Relaxed structures: Ga2GeS

Films of Ga2GeS with (110) faces were cut to different thicknesses. Each has the bulk's composition, and bare surfaces. The in-plane lattice was held at the bulk's, and all atoms relaxed.

The (110) surface of Ga2GeS (I-42d), 4.0 Å film, relaxed in r2SCAN (VASP):
8
Lattice="6.9047 -0.0028 0 -2.3885 6.4784 0 0 0 15.0129" pbc="T T F"
Ge 2.196 3.41 5.941
S 6.662 0.119 6.792
Ga 0.29 2.397 7.061
Ga 2.208 5.405 7.379
Ga 3.402 2.166 7.634
Ga -0.904 5.636 7.952
S 5.467 3.358 8.221
Ge 3.391 0.171 9.072

The (110) surface of Ga2GeS (I-42d), 4.0 Å film, relaxed in PBEsol (GPAW):
8
Lattice="6.9191 0 0 -2.3908 6.4929 0 0 0 15.0129" pbc="T T F"
Ge 2.207 3.427 5.908
S 6.662 0.118 6.774
Ga 0.3 2.407 7.062
Ga 2.215 5.41 7.393
Ga 3.41 2.164 7.62
Ga -0.895 5.653 7.951
S 5.467 3.365 8.239
Ge 3.402 0.181 9.105

The (110) surface of Ga2GeS (I-42d), 7.9 Å film, relaxed in r2SCAN (VASP):
16
Lattice="6.9047 -0.0028 0 -2.3885 6.4784 0 0 0 18.9709" pbc="T T F"
Ge 2.434 3.188 6.03
S 6.768 0.082 6.517
Ga 2.327 5.451 6.941
Ga 0.325 2.348 7.002
Ga 3.308 2.46 8.252
Ge 3.303 0.052 8.536
S 5.613 3.315 8.488
Ga -1.367 5.766 8.455
Ge 6.755 0.05 10.435
S 2.161 3.316 10.483
Ga 2.086 5.765 10.516
Ga -0.145 2.462 10.719
Ga 3.778 2.347 11.968
Ga -1.126 5.452 12.03
S 3.316 0.083 12.454
Ge -1.019 3.19 12.941

The (110) surface of Ga2GeS (I-42d), 7.9 Å film, relaxed in PBEsol (GPAW):
16
Lattice="6.9191 0 0 -2.3908 6.4929 0 0 0 18.9709" pbc="T T F"
Ge 2.486 3.181 6.061
S 6.767 0.074 6.466
Ga 0.372 2.319 7.036
Ga 2.326 5.456 6.987
Ga 3.296 2.509 8.34
Ga -1.399 5.781 8.422
S 5.639 3.33 8.49
Ge 3.281 0.075 8.566
Ge 6.741 0.075 10.405
S 2.179 3.33 10.481
Ga 2.061 5.781 10.549
Ga -0.163 2.509 10.63
Ga 3.831 2.319 11.935
Ga -1.134 5.456 11.984
S 3.307 0.074 12.505
Ge -0.973 3.181 12.91

The (110) surface of Ga2GeS (I-42d), 11.9 Å film, relaxed in r2SCAN (VASP):
24
Lattice="6.9047 -0.0028 0 -2.3885 6.4784 0 0 0 22.9289" pbc="T T F"
Ge 2.487 3.195 6
S 6.829 0.024 6.607
Ga 0.398 2.301 6.957
Ga 2.347 5.425 6.98
Ga 3.295 2.467 8.253
S 5.657 3.268 8.426
Ga -1.303 5.71 8.543
Ge 3.34 0.068 8.575
S 2.169 3.312 10.376
Ge 6.821 0.01 10.511
Ga -0.097 2.439 10.478
Ga 2.124 5.774 10.547
Ga 3.319 2.535 12.382
Ge 5.626 3.25 12.418
Ga -1.291 5.679 12.451
S 3.363 0.073 12.553
Ga -0.109 2.471 14.385
Ge 2.146 3.307 14.354
S 6.851 0.028 14.503
Ga 2.101 5.706 14.676
Ga 3.541 2.186 15.949
Ga -0.796 5.54 15.972
S 5.635 3.263 16.322
Ge 1.293 6.434 16.929

The (110) surface of Ga2GeS (I-42d), 11.9 Å film, relaxed in PBEsol (GPAW):
24
Lattice="6.9191 0 0 -2.3908 6.4929 0 0 0 22.9289" pbc="T T F"
Ge 2.511 3.195 5.986
S 6.839 0.007 6.587
Ga 0.429 2.284 6.983
Ga 2.344 5.423 7.007
Ga 3.299 2.5 8.266
S 5.668 3.277 8.417
Ga -1.313 5.717 8.532
Ge 3.335 0.089 8.593
S 2.174 3.334 10.356
Ge 6.836 0.012 10.514
Ga -0.095 2.454 10.452
Ga 2.124 5.794 10.566
Ga 3.319 2.548 12.363
Ge 5.641 3.258 12.415
Ga -1.291 5.701 12.477
S 3.37 0.087 12.573
Ge 2.14 3.336 14.336
Ga -0.117 2.47 14.397
S 6.864 0.031 14.512
Ga 2.103 5.747 14.663
Ga 3.54 2.177 15.922
Ga -0.766 5.531 15.946
S 5.644 3.254 16.342
Ge 1.315 6.442 16.943

The (110) surface of Ga2GeS (I-42d), 15.8 Å film, relaxed in r2SCAN (VASP):
32
Lattice="6.9047 -0.0028 0 -2.3885 6.4784 0 0 0 26.8869" pbc="T T F"
Ge 2.516 3.164 6.028
S 6.846 0.016 6.574
Ga 0.41 2.289 6.961
Ga 2.371 5.414 6.955
Ga 3.321 2.452 8.291
S 5.676 3.264 8.449
Ge 3.36 0.046 8.545
Ga -1.287 5.707 8.516
S 2.208 3.284 10.437
Ge 6.842 0.011 10.478
Ga -0.076 2.433 10.518
Ga 2.159 5.744 10.499
Ga -1.307 5.686 12.429
S 3.373 0.044 12.482
Ga 3.362 2.497 12.453
Ge 5.649 3.271 12.459
S 6.825 0.043 14.405
Ga -0.09 2.499 14.434
Ge 2.196 3.272 14.428
Ga 2.145 5.685 14.458
Ge 3.39 0.013 16.409
Ga 3.377 2.432 16.369
S 5.66 3.283 16.45
Ga -1.293 5.745 16.388
Ge 6.812 0.045 18.341
S 2.224 3.265 18.438
Ga 2.165 5.705 18.371
Ga -0.132 2.453 18.596
Ga 3.862 2.288 19.926
Ga -1.081 5.416 19.932
S 3.394 0.018 20.313
Ge -0.936 3.166 20.859

The (110) surface of Ga2GeS (I-42d), 15.8 Å film, relaxed in PBEsol (GPAW):
32
Lattice="6.9191 0 0 -2.3908 6.4929 0 0 0 26.8869" pbc="T T F"
Ge 2.548 3.166 6.026
S 6.858 0.01 6.534
Ga 0.446 2.278 6.995
Ga 2.377 5.422 6.977
Ga 3.324 2.489 8.317
S 5.69 3.278 8.44
Ga -1.3 5.718 8.484
Ge 3.353 0.068 8.554
S 2.215 3.293 10.435
Ge 6.847 0.011 10.457
Ga -0.079 2.443 10.486
Ga 2.151 5.752 10.508
Ga -1.306 5.703 12.418
S 3.375 0.045 12.494
Ga 3.371 2.494 12.45
Ge 5.666 3.278 12.451
S 6.834 0.045 14.393
Ga -0.088 2.494 14.437
Ge 2.206 3.278 14.436
Ga 2.154 5.703 14.469
Ge 3.388 0.011 16.429
Ga 3.381 2.443 16.401
Ga -1.308 5.752 16.379
S 5.675 3.293 16.452
Ge 6.813 0.068 18.333
S 2.23 3.278 18.447
Ga 2.159 5.718 18.403
Ga -0.135 2.489 18.57
Ga 3.905 2.278 19.892
Ga -1.082 5.422 19.91
S 3.398 0.01 20.353
Ge -0.912 3.166 20.861
